Relaxed structures: Pb3Sn2Se2Te3

In Pb3Sn2Se2Te3, every Pb atom was replaced by Zn, Ge or Cd. Each began in the structure of Pb3Sn2Se2Te3, and the atoms and the lattice relaxed within its symmetry.

Pb3Sn2Se2Te3 (C2/m), relaxed in HISS (our DFT code):
{"group": "C2/m", "cell": {"a": 14.783, "b": 4.457, "c": 10.884, "beta": 119.46}, "sites": [["Pb", "2a", 0, 0, 0], ["Pb", "4i", 0.2004, 0, 0.8129], ["Se", "4i", 0.0941, 0.5, 0.8983], ["Sn", "4i", 0.0937, 0.5, 0.3897], ["Te", "2c", 0, 0, 0.5], ["Te", "4i", 0.2062, 0, 0.3061]]}

Pb3Sn2Se2Te3 (C2/m), relaxed in HSE06 (our DFT code):
{"group": "C2/m", "cell": {"a": 14.815, "b": 4.467, "c": 10.915, "beta": 119.47}, "sites": [["Pb", "2a", 0, 0, 0], ["Pb", "4i", 0.2004, 0, 0.8131], ["Se", "4i", 0.0942, 0.5, 0.8984], ["Sn", "4i", 0.0937, 0.5, 0.3897], ["Te", "2c", 0, 0, 0.5], ["Te", "4i", 0.2064, 0, 0.3066]]}

Pb3Sn2Se2Te3 (C2/m), relaxed in LDA (CP2K):
{"group": "C2/m", "cell": {"a": 14.479, "b": 4.369, "c": 10.655, "beta": 119.41}, "sites": [["Pb", "2a", 0, 0, 0], ["Pb", "4i", 0.2001, 0, 0.8156], ["Se", "4i", 0.0937, 0.5, 0.8993], ["Sn", "4i", 0.0939, 0.5, 0.3887], ["Te", "2c", 0, 0, 0.5], ["Te", "4i", 0.2074, 0, 0.3049]]}

Zn3Sn2Se2Te3 (C2/m), unstable to distortion according to a learned potential, relaxed in HISS (our DFT code) (doubtful: it relaxed to a cell whose proportions differ from the given one's by over 8%):
{"group": "C2/m", "cell": {"a": 13.542, "b": 4.078, "c": 11.068, "beta": 120.08}, "sites": [["Se", "4i", 0.0914, 0.5, 0.86], ["Sn", "4i", 0.1084, 0.5, 0.381], ["Te", "2c", 0, 0, 0.5], ["Te", "4i", 0.1861, 0, 0.2288], ["Zn", "2a", 0, 0, 0], ["Zn", "4i", 0.1642, 0, 0.7854]]}

Zn3Sn2Se2Te3 (C2/m), unstable to distortion according to a learned potential, relaxed in LDA (CP2K):
{"group": "C2/m", "cell": {"a": 13.442, "b": 4.094, "c": 10.092, "beta": 121.33}, "sites": [["Se", "4i", 0.109, 0.5, 0.9061], ["Sn", "4i", 0.0993, 0.5, 0.3802], ["Te", "2c", 0, 0, 0.5], ["Te", "4i", 0.2008, 0, 0.2615], ["Zn", "2a", 0, 0, 0], ["Zn", "4i", 0.1853, 0, 0.8224]]}

Ge3Sn2Se2Te3 (C2/m), unstable to distortion according to a learned potential, relaxed in r2SCAN (our DFT code):
{"group": "C2/m", "cell": {"a": 14.073, "b": 4.258, "c": 10.465, "beta": 119.79}, "sites": [["Ge", "2a", 0, 0, 0], ["Ge", "4i", 0.2084, 0, 0.8236], ["Se", "4i", 0.0985, 0.5, 0.9156], ["Sn", "4i", 0.0911, 0.5, 0.3807], ["Te", "2c", 0, 0, 0.5], ["Te", "4i", 0.2108, 0, 0.2864]]}

Ge3Sn2Se2Te3 (C2/m), unstable to distortion according to a learned potential, relaxed in HISS (our DFT code):
{"group": "C2/m", "cell": {"a": 14.069, "b": 4.246, "c": 10.474, "beta": 119.91}, "sites": [["Ge", "2a", 0, 0, 0], ["Ge", "4i", 0.2136, 0, 0.8259], ["Se", "4i", 0.0981, 0.5, 0.9168], ["Sn", "4i", 0.0891, 0.5, 0.3811], ["Te", "2c", 0, 0, 0.5], ["Te", "4i", 0.2102, 0, 0.2867]]}

Ge3Sn2Se2Te3 (C2/m), unstable to distortion according to a learned potential, relaxed in HSE06 (our DFT code):
{"group": "C2/m", "cell": {"a": 14.041, "b": 4.247, "c": 10.449, "beta": 119.77}, "sites": [["Ge", "2a", 0, 0, 0], ["Ge", "4i", 0.207, 0, 0.8237], ["Se", "4i", 0.0989, 0.5, 0.9159], ["Sn", "4i", 0.0917, 0.5, 0.3811], ["Te", "2c", 0, 0, 0.5], ["Te", "4i", 0.2116, 0, 0.2862]]}

Ge3Sn2Se2Te3 (C2/m), unstable to distortion according to a learned potential, relaxed in LDA (CP2K):
{"group": "C2/m", "cell": {"a": 13.798, "b": 4.176, "c": 10.212, "beta": 119.54}, "sites": [["Ge", "2a", 0, 0, 0], ["Ge", "4i", 0.1986, 0, 0.8215], ["Se", "4i", 0.0989, 0.5, 0.9139], ["Sn", "4i", 0.0955, 0.5, 0.3821], ["Te", "2c", 0, 0, 0.5], ["Te", "4i", 0.2124, 0, 0.2855]]}

Cd3Sn2Se2Te3 (C2/m), unstable to distortion according to a learned potential, relaxed in HISS (our DFT code):
{"group": "C2/m", "cell": {"a": 14.156, "b": 4.316, "c": 10.639, "beta": 120.53}, "sites": [["Cd", "2a", 0, 0, 0], ["Cd", "4i", 0.1955, 0, 0.8156], ["Se", "4i", 0.1056, 0.5, 0.892], ["Sn", "4i", 0.0889, 0.5, 0.3781], ["Te", "2c", 0, 0, 0.5], ["Te", "4i", 0.1939, 0, 0.2672]]}

Cd3Sn2Se2Te3 (C2/m), unstable to distortion according to a learned potential, relaxed in HSE06 (our DFT code):
{"group": "C2/m", "cell": {"a": 14.187, "b": 4.326, "c": 10.568, "beta": 120.56}, "sites": [["Cd", "2a", 0, 0, 0], ["Cd", "4i", 0.1944, 0, 0.8174], ["Se", "4i", 0.1052, 0.5, 0.8975], ["Sn", "4i", 0.092, 0.5, 0.3813], ["Te", "2c", 0, 0, 0.5], ["Te", "4i", 0.1974, 0, 0.2732]]}

Cd3Sn2Se2Te3 (C2/m), unstable to distortion according to a learned potential, relaxed in LDA (CP2K):
{"group": "C2/m", "cell": {"a": 13.895, "b": 4.238, "c": 10.268, "beta": 120.08}, "sites": [["Cd", "2a", 0, 0, 0], ["Cd", "4i", 0.1915, 0, 0.8178], ["Se", "4i", 0.1029, 0.5, 0.9054], ["Sn", "4i", 0.0962, 0.5, 0.3839], ["Te", "2c", 0, 0, 0.5], ["Te", "4i", 0.2033, 0, 0.282]]}

Cd3Sn2Se2Te3 (C2/m), held on the lattice of Pb3Sn2Se2Te3, relaxed in PBEsol (our DFT code):
{"group": "C2/m", "cell": {"a": 14.653, "b": 4.414, "c": 10.794, "beta": 119.46}, "sites": [["Cd", "2a", 0, 0, 0], ["Cd", "4i", 0.1952, 0, 0.8105], ["Se", "4i", 0.1103, 0.5, 0.8862], ["Sn", "4i", 0.0793, 0.5, 0.3676], ["Te", "2c", 0, 0, 0.5], ["Te", "4i", 0.1865, 0, 0.2574]]}

Cd3Sn2Se2Te3 (C2/m), held on the lattice of Pb3Sn2Se2Te3, relaxed in r2SCAN (our DFT code):
{"group": "C2/m", "cell": {"a": 14.844, "b": 4.477, "c": 10.93, "beta": 119.44}, "sites": [["Cd", "2a", 0, 0, 0], ["Cd", "4i", 0.1989, 0, 0.8101], ["Se", "4i", 0.1129, 0.5, 0.8813], ["Sn", "4i", 0.0737, 0.5, 0.3639], ["Te", "2c", 0, 0, 0.5], ["Te", "4i", 0.1815, 0, 0.2528]]}

Cd3Sn2Se2Te3 (C2/m), held on the lattice of Pb3Sn2Se2Te3, relaxed in HISS (our DFT code):
{"group": "C2/m", "cell": {"a": 14.779, "b": 4.457, "c": 10.886, "beta": 119.46}, "sites": [["Cd", "2a", 0, 0, 0], ["Cd", "4i", 0.1982, 0, 0.807], ["Se", "4i", 0.1127, 0.5, 0.8763], ["Sn", "4i", 0.074, 0.5, 0.3655], ["Te", "2c", 0, 0, 0.5], ["Te", "4i", 0.1805, 0, 0.251]]}

Cd3Sn2Se2Te3 (C2/m), held on the lattice of Pb3Sn2Se2Te3, relaxed in HSE06 (our DFT code):
{"group": "C2/m", "cell": {"a": 14.814, "b": 4.467, "c": 10.917, "beta": 119.47}, "sites": [["Cd", "2a", 0, 0, 0], ["Cd", "4i", 0.198, 0, 0.8076], ["Se", "4i", 0.1137, 0.5, 0.8785], ["Sn", "4i", 0.0739, 0.5, 0.3647], ["Te", "2c", 0, 0, 0.5], ["Te", "4i", 0.1806, 0, 0.2524]]}

Cd3Sn2Se2Te3 (C2/m), held on the lattice of Pb3Sn2Se2Te3, relaxed in LDA (CP2K):
{"group": "C2/m", "cell": {"a": 14.487, "b": 4.365, "c": 10.658, "beta": 119.43}, "sites": [["Cd", "2a", 0, 0, 0], ["Cd", "4i", 0.1925, 0, 0.8104], ["Se", "4i", 0.1061, 0.5, 0.8887], ["Sn", "4i", 0.0834, 0.5, 0.371], ["Te", "2c", 0, 0, 0.5], ["Te", "4i", 0.1906, 0, 0.2624]]}
